Relaxed structures: Al2PAs

In Al2PAs, one As atom in 8 was replaced by Si, Ge or Te. All runs used one cell of 32 atoms, in which the atoms and the lattice relaxed.

Si substituting for As in Al2PAs (P-4m2), 1 in 8, spin-polarized, relaxed in r2SCAN (VASP):
32
Lattice="0 7.8396 0 -7.8539 0 0 3.927 -3.9198 11.2673" pbc="T T T"
Al -3.922 3.92 0.004
Al -0.005 3.92 0.004
Si -5.89 0 1.443
As -1.963 0 1.453
As -5.89 3.92 1.456
As -1.963 3.92 1.458
Al -1.963 1.961 2.914
Al -1.963 5.878 2.914
Al -5.89 1.932 2.959
Al -5.89 5.907 2.959
P -3.913 1.971 4.289
P -0.014 1.971 4.289
P -3.913 5.869 4.289
P -0.014 5.869 4.289
Al -3.916 0 5.629
Al -0.011 0 5.629
Al -3.914 3.92 5.655
Al -0.013 3.92 5.655
P -1.963 0 6.994
P 1.963 0 6.961
P -1.963 3.92 7.021
P 1.963 3.92 6.991
Al 1.963 -1.948 8.328
Al 1.963 1.948 8.328
Al -1.963 -1.951 8.359
Al -1.963 1.951 8.359
As -3.94 -1.947 9.796
As 0.013 -1.947 9.796
As -3.94 1.947 9.796
As 0.013 1.947 9.796
Al -3.906 3.92 11.233
Al -0.021 3.92 11.233

Si substituting for As in Al2PAs (P-4m2), 1 in 8, spin-polarized, relaxed in PBEsol (VASP):
32
Lattice="0 7.839 0 -7.8527 0 0 3.9263 -3.9195 11.2734" pbc="T T T"
Al -3.923 3.92 0.007
Al -0.003 3.92 0.007
Si -5.889 0 1.448
As -1.963 0 1.453
As -5.889 3.92 1.463
As -1.963 3.92 1.462
Al -1.963 1.96 2.919
Al -1.963 5.879 2.919
Al -5.889 1.929 2.962
Al -5.889 5.91 2.962
P -3.912 1.971 4.292
P -0.014 1.971 4.292
P -3.912 5.868 4.292
P -0.014 5.868 4.292
Al -3.915 0 5.629
Al -0.011 0 5.629
Al -3.912 3.92 5.658
Al -0.014 3.92 5.658
P -1.963 0 6.995
P 1.963 0 6.959
P -1.963 3.92 7.026
P 1.963 3.92 6.991
Al 1.963 -1.947 8.326
Al 1.963 1.946 8.326
Al -1.963 -1.95 8.361
Al -1.963 1.95 8.361
As -3.94 -1.947 9.8
As 0.014 -1.947 9.8
As -3.94 1.947 9.8
As 0.014 1.947 9.8
Al -3.904 3.92 11.241
Al -0.022 3.92 11.241

Ge substituting for As in Al2PAs (P-4m2), 1 in 8, spin-polarized, relaxed in PBEsol (VASP):
32
Lattice="0 7.8421 0 -7.8561 0 0 3.9281 -3.9211 11.2824" pbc="T T T"
Al -3.924 3.921 0.007
Al -0.004 3.921 0.007
Ge -5.892 0 1.447
As -1.964 0 1.455
As -5.892 3.921 1.464
As -1.964 3.921 1.463
Al -1.964 1.963 2.921
Al -1.964 5.879 2.921
Al -5.892 1.943 2.977
Al -5.892 5.899 2.977
P -3.911 1.975 4.299
P -0.017 1.975 4.299
P -3.911 5.868 4.299
P -0.017 5.868 4.299
Al -3.915 0 5.633
Al -0.013 0 5.633
Al -3.911 3.921 5.668
Al -0.017 3.921 5.668
P -1.964 0 7.001
P 1.964 0 6.959
P -1.964 3.921 7.038
P 1.964 3.921 6.997
Al 1.964 -1.944 8.328
Al 1.964 1.944 8.328
Al -1.964 -1.949 8.369
Al -1.964 1.949 8.369
As -3.945 -1.944 9.804
As 0.017 -1.944 9.804
As -3.945 1.944 9.804
As 0.017 1.944 9.804
Al -3.92 3.921 11.236
Al -0.009 3.921 11.236

Te substituting for As in Al2PAs (P-4m2), 1 in 8, relaxed in r2SCAN (VASP):
32
Lattice="0 7.9294 0 -7.9326 0 0 3.9663 -3.9647 11.1398" pbc="T T T"
Te -5.949 0 1.45
As -5.949 3.965 1.404
As -1.983 3.965 1.447
As -1.983 0 1.467
Al -1.983 1.991 2.893
Al -1.983 5.938 2.893
Al -5.949 2.176 3.037
Al -5.949 5.753 3.037
P -3.939 1.992 4.252
P -0.027 1.992 4.252
P -3.939 5.937 4.252
P -0.027 5.937 4.252
Al -3.95 0 5.57
Al -0.016 0 5.57
Al -3.966 3.965 5.597
Al 0 3.965 5.597
P -1.983 0 6.917
P 1.983 0 6.88
P -1.983 3.965 6.934
P 1.983 3.965 6.918
Al -1.983 -1.976 8.249
Al 1.983 -1.973 8.223
Al -1.983 1.976 8.249
Al 1.983 1.973 8.223
As -3.975 -1.951 9.671
As 0.009 -1.951 9.671
As -3.975 1.951 9.671
As 0.009 1.951 9.671
Al 0.173 3.965 10.996
Al 3.793 3.965 10.996
Al 0.017 0 11.138
Al 3.949 0 11.138

Te substituting for As in Al2PAs (P-4m2), 1 in 8, relaxed in PBEsol (VASP):
32
Lattice="0 7.9303 0 -7.9358 0 0 3.9679 -3.9652 11.1303" pbc="T T T"
Al -3.95 3.965 -0.001
Al -0.018 3.965 -0.001
Te -5.952 0 1.445
As -5.952 3.965 1.404
As -1.984 3.965 1.448
As -1.984 0 1.478
Al -1.984 1.995 2.898
Al -1.984 5.935 2.898
Al -5.952 2.169 3.036
Al -5.952 5.761 3.036
P -3.94 1.991 4.252
P -0.028 1.991 4.252
P -3.94 5.939 4.252
P -0.028 5.939 4.252
Al -3.954 0 5.566
Al -0.014 0 5.566
Al -3.967 3.965 5.592
Al -0.001 3.965 5.592
P -1.984 0 6.907
P 1.984 0 6.872
P -1.984 3.965 6.925
P 1.984 3.965 6.908
Al -1.984 -1.976 8.236
Al 1.984 -1.973 8.212
Al -1.984 1.976 8.236
Al 1.984 1.973 8.212
As -3.976 -1.948 9.659
As 0.008 -1.948 9.659
As -3.976 1.948 9.659
As 0.008 1.948 9.659
Al 0.179 3.965 10.986
Al 3.789 3.965 10.986
